Relaxed structures: Ge6SiC

Films of Ge6SiC with (11-20) faces were cut to different thicknesses. Each has the bulk's composition, and bare surfaces. The in-plane lattice was held at the bulk's, and all atoms relaxed.

The (11-20) surface of Ge6SiC (P3m1), 3.9 Å film, relaxed in PBE:
16
Lattice="12.7028 0 0 0 6.679 0 0 0 14.9287" pbc="T T F"
Ge 4.374 1.518 6.061
Ge 1.006 3.343 6.158
Ge 10.477 5.186 6.201
Ge 2.182 1.508 7.216
Si 11.577 3.374 7.247
C 7.391 3.394 7.338
Ge 5.493 3.306 7.369
Ge 8.312 5.087 7.361
C 7.391 0.054 7.591
Ge 8.312 1.748 7.568
Ge 5.493 6.646 7.559
Si 11.577 0.034 7.682
Ge 2.182 4.847 7.712
Ge 10.477 1.846 8.728
Ge 1.006 0.004 8.771
Ge 4.374 4.857 8.868

The (11-20) surface of Ge6SiC (P3m1), 5.8 Å film, relaxed in PBE:
24
Lattice="12.7028 0 0 0 6.679 0 0 0 16.8574" pbc="T T F"
Ge 1.151 3.629 5.947
Ge 4.67 0.959 6.044
Si 11.426 3.091 6.134
Ge 2.346 1.615 6.82
Ge 5.415 3.187 6.908
Ge 10.532 5.153 6.961
Ge 8.022 5.382 7.002
C 7.235 3.542 7.68
C 7.456 0.07 8.429
Si 11.585 0.076 8.429
Ge 5.442 0.37 8.429
Ge 8.353 1.975 8.429
Ge 10.828 2.41 8.429
Ge 1.75 4.089 8.429
Ge 4.154 4.716 8.429
Ge 1.273 6.649 8.429
C 7.235 3.542 9.177
Ge 5.415 3.187 9.949
Ge 10.532 5.153 9.897
Ge 8.022 5.382 9.856
Ge 2.346 1.615 10.037
Si 11.426 3.091 10.724
Ge 4.67 0.959 10.813
Ge 1.151 3.629 10.911

The (11-20) surface of Ge6SiC (P3m1), 7.7 Å film, relaxed in PBE:
32
Lattice="12.7028 0 0 0 6.679 0 0 0 18.7861" pbc="T T F"
Ge 1.129 3.621 5.866
Ge 4.596 0.998 6.068
Ge 10.42 5.584 6.163
Ge 2.251 1.605 6.791
Ge 5.552 3.162 6.842
Si 11.586 3.6 6.836
C 7.373 3.426 7.292
Ge 8.243 5.171 7.35
Ge 5.411 0.14 8.342
Ge 1.921 4.293 8.278
Si 11.417 6.481 8.262
Ge 1.127 6.667 8.331
Ge 4.389 4.578 8.43
C 7.414 6.638 8.425
Ge 8.132 2.051 8.48
Ge 10.662 2.096 8.456
Ge 8.132 5.391 10.306
Ge 10.662 5.436 10.33
Ge 4.389 1.239 10.356
C 7.414 3.299 10.361
Ge 5.411 3.479 10.444
Ge 1.921 0.953 10.508
Si 11.417 3.141 10.524
Ge 1.127 3.327 10.456
Ge 8.243 1.832 11.436
C 7.373 0.086 11.494
Ge 5.552 6.502 11.944
Si 11.586 0.26 11.951
Ge 2.251 4.944 11.995
Ge 10.42 2.244 12.623
Ge 4.596 4.338 12.718
Ge 1.129 0.281 12.92

The (11-20) surface of Ge6SiC (P3m1), 9.6 Å film, relaxed in PBE:
40
Lattice="12.7028 0 0 0 6.679 0 0 0 20.7148" pbc="T T F"
Ge 1.124 3.661 5.887
Ge 4.633 0.968 6.046
Ge 10.386 5.627 6.184
Ge 2.264 1.62 6.742
Ge 5.629 3.141 6.783
Si 11.555 3.633 6.841
C 7.418 3.427 7.321
Ge 8.28 5.163 7.442
Ge 1.99 4.335 8.24
Ge 1.124 6.663 8.23
Ge 5.421 0.136 8.344
Si 11.4 6.503 8.277
Ge 10.611 2.104 8.407
Ge 4.456 4.548 8.369
C 7.423 6.647 8.608
Ge 8.104 2.122 8.655
Ge 1.932 1.023 10.357
Ge 4.414 1.129 10.357
C 7.45 3.137 10.357
Si 11.442 3.274 10.357
Ge 1.136 3.353 10.357
Ge 5.441 3.355 10.357
Ge 8.01 5.544 10.357
Ge 10.598 5.528 10.357
Ge 8.104 2.122 12.06
C 7.423 6.647 12.106
Ge 10.611 2.104 12.308
Ge 4.456 4.548 12.345
Ge 5.421 0.136 12.371
Si 11.4 6.503 12.437
Ge 1.99 4.335 12.474
Ge 1.124 6.663 12.485
Ge 8.28 5.163 13.273
C 7.418 3.427 13.393
Ge 5.629 3.141 13.931
Si 11.555 3.633 13.874
Ge 2.264 1.62 13.973
Ge 10.386 5.627 14.531
Ge 4.633 0.968 14.669
Ge 1.124 3.661 14.828
